In3Ga2P3SbAs (Pm)

This crystal was built from In3Ga2P3As2 (R3m; itself made from InP by substitution) by replacing 50% of the As by Sb in an ordered pattern.

The geometry is from PBE (VASP, 450 eV cutoff) under symmetry constraints. Values from the machine-learned potential PET-MAD-S 1.6 follow a separate relaxation.

Computing times, on virtual CPUs of a shared server
Method | k-points | One run
PBE (VASP) | 5×3×1 | 5.1 min on 2 CPUs
rSCAN (VASP) | 5×3×1 | 7.7 min on 4 CPUs
PET-MAD-S 1.6 | n/a | under 1 s on 1 CPU
One run is the wall time to compute the 20-atom cell from scratch, at fixed geometry with those k-points, plus any analysis of its bands, orbitals and charges, which differs between methods.

The formation energy's elemental references include orthorhombic P.

The crystal is monoclinic (Pm). Its primitive cell in fractional coordinates:
a, b, c = 4.217, 7.311, 17.455 Å; α, β, γ = 98.02°, 90°, 90°
P 0 0.9474 0.8409
P 0.5 0.4442 0.8408
P 0.5 0.0453 0.6407
P 0 0.5483 0.6414
P 0 0.7476 0.2662
P 0.5 0.2607 0.2614
Ga 0 0.2026 0.6042
Ga 0.5 0.6983 0.5997
Ga 0 0.7864 0.4043
Ga 0.5 0.3164 0.3997
Sb 0 0.1507 0.4504
Sb 0.5 0.8509 0.0581
As 0.5 0.6506 0.4535
As 0 0.3524 0.0513
In 0 0.0087 0.9884
In 0.5 0.4879 0.9892
In 0.5 0.0949 0.7896
In 0 0.5971 0.7913
In 0.5 0.9077 0.2221
In 0 0.4017 0.207

Method | Formation energy (eV/atom) | Volume per atom (Å³) | Bulk modulus (GPa)
PBE | −0.205 | 26.64 | n/a
PET-MAD-S 1.6 | −0.326 | 25.71 | 60

It has no band gap in PBE. The tight-binding model GFN1-xTB has no result, as it failed a test of convergence.

At 0 K, PET-MAD-S 1.6 finds no imaginary vibration in a supercell of 40 atoms.